Relaxed structures: InAlN2

Hydrostatic pressure was applied to InAlN2. The atoms and the lattice relaxed at each pressure.

InAlN2 (P-4m2), relaxed in PBEsol (Quantum ESPRESSO):
{"group": "P-4m2", "cell": {"a": 3.293, "c": 4.698}, "sites": [["Al", "1a", 0, 0, 0], ["In", "1c", 0.5, 0.5, 0.5], ["N", "2g", 0, 0.5, 0.2106]]}

InAlN2 (P-4m2), relaxed in PBEsol+D3 (SIESTA):
{"group": "P-4m2", "cell": {"a": 3.299, "c": 4.694}, "sites": [["Al", "1a", 0, 0, 0], ["In", "1c", 0.5, 0.5, 0.5], ["N", "2g", 0, 0.5, 0.2083]]}

InAlN2 (P-4m2), at 1.5 GPa, relaxed in PBEsol (Quantum ESPRESSO):
{"group": "P-4m2", "cell": {"a": 3.283, "c": 4.684}, "sites": [["Al", "1a", 0, 0, 0], ["In", "1c", 0.5, 0.5, 0.5], ["N", "2g", 0, 0.5, 0.2105]]}

InAlN2 (P-4m2), at 1.5 GPa, relaxed in PBEsol+D3 (SIESTA):
{"group": "P-4m2", "cell": {"a": 3.289, "c": 4.678}, "sites": [["Al", "1a", 0, 0, 0], ["In", "1c", 0.5, 0.5, 0.5], ["N", "2g", 0, 0.5, 0.2082]]}

InAlN2 (P-4m2), at 3 GPa, relaxed in PBEsol (Quantum ESPRESSO):
{"group": "P-4m2", "cell": {"a": 3.274, "c": 4.67}, "sites": [["Al", "1a", 0, 0, 0], ["In", "1c", 0.5, 0.5, 0.5], ["N", "2g", 0, 0.5, 0.2104]]}

InAlN2 (P-4m2), at 3 GPa, relaxed in PBEsol+D3 (SIESTA):
{"group": "P-4m2", "cell": {"a": 3.279, "c": 4.663}, "sites": [["Al", "1a", 0, 0, 0], ["In", "1c", 0.5, 0.5, 0.5], ["N", "2g", 0, 0.5, 0.2082]]}

InAlN2 (P-4m2), at 6 GPa, relaxed in PBEsol (Quantum ESPRESSO):
{"group": "P-4m2", "cell": {"a": 3.257, "c": 4.644}, "sites": [["Al", "1a", 0, 0, 0], ["In", "1c", 0.5, 0.5, 0.5], ["N", "2g", 0, 0.5, 0.2101]]}

InAlN2 (P-4m2), at 6 GPa, relaxed in PBEsol+D3 (SIESTA):
{"group": "P-4m2", "cell": {"a": 3.262, "c": 4.635}, "sites": [["Al", "1a", 0, 0, 0], ["In", "1c", 0.5, 0.5, 0.5], ["N", "2g", 0, 0.5, 0.208]]}
